Trigonal LaSc2SbO6 from first principles

LaSc2SbO6 was built from LaSc2BiO6 (R32; itself made from LaAlO3 by substitution) by replacing Bi by Sb.

PBE: plane-wave DFT (VASP), gave the structure
SevenNet-0: machine-learned potential, relaxed for itself

Computing times, on virtual CPUs of a shared server
Method | k-points | One run
PBE (VASP) | 5×5×5 | 1.9 min on 1 CPU
SevenNet-0 | n/a | under 1 s on 1 CPU
One run is the wall time to compute the 10-atom cell from scratch, at fixed geometry with those k-points, plus any analysis of its bands, orbitals and charges, which differs between methods.

A machine-learned potential finds that this structure, once disturbed, distorts and gains at least 86 meV per atom.

The crystal is trigonal (R32). Its primitive cell in extended XYZ format, in Å:
10
Lattice="2.8784 1.6619 4.6554 -2.8784 1.6619 4.6554 0 -3.3237 4.6554" pbc="T T T"
O 1.713 -0.357 4.655
O -1.166 -1.305 4.655
O -0.547 1.662 4.655
O 1.118 1.937 6.983
O -2.237 0 6.983
O 1.118 -1.937 6.983
Sc 0 0 10.452
Sc 0 0 3.515
La 0 0 0
Sb 0 0 6.983

La has 3 O at 2.33 Å; Sc has 6 O at 2.09 to 2.14 Å; Sb has 3 O at 2.24 Å.

At 0 K, SevenNet-0 finds it unstable, with imaginary vibration at the zone centre (down to 129i cm⁻¹).

Property | PBE | SevenNet-0
Band gap (eV) | 1.18 | n/a
Formation energy (eV/atom) | −2.853 | n/a
Volume per atom (Å³) | 13.36 | 13.48
Harmonic-mean electron mass (m_e) | 0.503 | n/a
Harmonic-mean hole mass (m_e) | 2.03 | n/a

In PBE the gap is direct; the valence edge is mainly O p; the conduction edge is mainly Sb p. mBJ in the program VASP has no result, as it failed a test of convergence.